Relaxed structures: MgO2

In MgO2, one Mg atom in 16 was replaced by Mn or Mo. All runs used one cell of 48 atoms, in which the atoms and the lattice relaxed.

Mn substituting for Mg in MgO2 (Pa-3), 1 in 16, spin-polarized, relaxed in HSE06:
{"group": "R-3", "cell": {"a": 13.712, "c": 8.401}, "sites": [["Mg", "9e", 0, 0.5, 0], ["Mg", "18f", 0.0001, 0.251, 0.9996], ["Mg", "18f", 0.0836, 0.9164, 0.6655], ["Mn", "3a", 0, 0, 0], ["O", "6c", 0, 0, 0.413], ["O", "18f", 0.0004, 0.5003, 0.5869], ["O", "18f", 0.0256, 0.6377, 0.1381], ["O", "18f", 0.0262, 0.1422, 0.1422], ["O", "18f", 0.0293, 0.221, 0.4712], ["O", "18f", 0.0542, 0.8573, 0.1969]]}

Mn substituting for Mg in MgO2 (Pa-3), 1 in 16, spin-polarized, relaxed in PBEsol:
{"group": "R-3", "cell": {"a": 13.721, "c": 8.409}, "sites": [["Mg", "9e", 0, 0.5, 0], ["Mg", "18f", 0.0001, 0.2508, 0.9993], ["Mg", "18f", 0.0834, 0.167, 0.6658], ["Mn", "3a", 0, 0, 0], ["O", "6c", 0, 0, 0.4118], ["O", "18f", 0.0003, 0.5003, 0.5882], ["O", "18f", 0.0245, 0.637, 0.138], ["O", "18f", 0.0257, 0.1403, 0.1402], ["O", "18f", 0.0295, 0.2205, 0.4706], ["O", "18f", 0.0538, 0.8562, 0.1976]]}

Mn substituting for Mg in MgO2 (Pa-3), 1 in 16, spin-polarized, relaxed in r2SCAN:
{"group": "R-3", "cell": {"a": 13.71, "c": 8.402}, "sites": [["Mg", "9e", 0, 0.5, 0], ["Mg", "18f", 0.0001, 0.251, 0.9994], ["Mg", "18f", 0.0835, 0.1672, 0.6655], ["Mn", "3a", 0, 0, 0], ["O", "6c", 0, 0, 0.4113], ["O", "18f", 0.0004, 0.5004, 0.5886], ["O", "18f", 0.0244, 0.6369, 0.1378], ["O", "18f", 0.0252, 0.1413, 0.1413], ["O", "18f", 0.0298, 0.2204, 0.4706], ["O", "18f", 0.0536, 0.856, 0.1976]]}

Mn substituting for Mg in MgO2 (Pa-3), 1 in 16, spin-polarized, relaxed in r2SCAN+rVV10:
{"group": "R-3", "cell": {"a": 13.67, "c": 8.378}, "sites": [["Mg", "9e", 0, 0.5, 0], ["Mg", "18f", 0.0001, 0.251, 0.9994], ["Mg", "18f", 0.0835, 0.1672, 0.6655], ["Mn", "3a", 0, 0, 0], ["O", "6c", 0, 0, 0.4111], ["O", "18f", 0.0004, 0.5004, 0.5888], ["O", "18f", 0.0242, 0.6368, 0.1377], ["O", "18f", 0.025, 0.1412, 0.1412], ["O", "18f", 0.0299, 0.2203, 0.4705], ["O", "18f", 0.0535, 0.8558, 0.1977]]}

Mo substituting for Mg in MgO2 (Pa-3), 1 in 16, relaxed in HSE06:
{"group": "R-3", "cell": {"a": 13.682, "c": 8.437}, "sites": [["Mg", "9e", 0, 0.5, 0], ["Mg", "18f", 0.0003, 0.7502, 0.0014], ["Mg", "18f", 0.0814, 0.1677, 0.6642], ["Mo", "3a", 0, 0, 0], ["O", "6c", 0, 0, 0.4135], ["O", "18f", 0.0009, 0.5002, 0.5865], ["O", "18f", 0.0237, 0.6363, 0.1398], ["O", "18f", 0.0244, 0.1311, 0.1403], ["O", "18f", 0.027, 0.2204, 0.4691], ["O", "18f", 0.0538, 0.8533, 0.1991]]}

Mo substituting for Mg in MgO2 (Pa-3), 1 in 16, relaxed in PBEsol:
{"group": "R-3", "cell": {"a": 13.734, "c": 8.445}, "sites": [["Mg", "9e", 0, 0.5, 0], ["Mg", "18f", 0.0009, 0.7496, 0.0025], ["Mg", "18f", 0.0801, 0.1679, 0.6638], ["Mo", "3a", 0, 0, 0], ["O", "6c", 0, 0, 0.4123], ["O", "18f", 0.001, 0.4999, 0.5878], ["O", "18f", 0.0183, 0.1245, 0.1341], ["O", "18f", 0.0231, 0.6353, 0.1404], ["O", "18f", 0.0264, 0.2194, 0.4666], ["O", "18f", 0.0519, 0.8488, 0.2007]]}

Mo substituting for Mg in MgO2 (Pa-3), 1 in 16, relaxed in r2SCAN:
{"group": "R-3", "cell": {"a": 13.718, "c": 8.435}, "sites": [["Mg", "9e", 0, 0.5, 0], ["Mg", "18f", 0.0009, 0.7495, 0.0025], ["Mg", "18f", 0.0804, 0.168, 0.6637], ["Mo", "3a", 0, 0, 0], ["O", "6c", 0, 0, 0.4118], ["O", "18f", 0.0009, 0.4999, 0.5883], ["O", "18f", 0.0185, 0.1255, 0.1349], ["O", "18f", 0.0227, 0.6351, 0.1402], ["O", "18f", 0.0267, 0.2193, 0.4668], ["O", "18f", 0.0519, 0.8489, 0.2008]]}

Mo substituting for Mg in MgO2 (Pa-3), 1 in 16, relaxed in r2SCAN+rVV10:
{"group": "R-3", "cell": {"a": 13.678, "c": 8.412}, "sites": [["Mg", "9e", 0, 0.5, 0], ["Mg", "18f", 0.0009, 0.7496, 0.0021], ["Mg", "18f", 0.0804, 0.168, 0.6637], ["Mo", "3a", 0, 0, 0], ["O", "6c", 0, 0, 0.4116], ["O", "18f", 0.001, 0.4999, 0.5885], ["O", "18f", 0.0183, 0.1257, 0.135], ["O", "18f", 0.0226, 0.6351, 0.14], ["O", "18f", 0.0268, 0.2193, 0.4668], ["O", "18f", 0.0519, 0.8488, 0.2008]]}
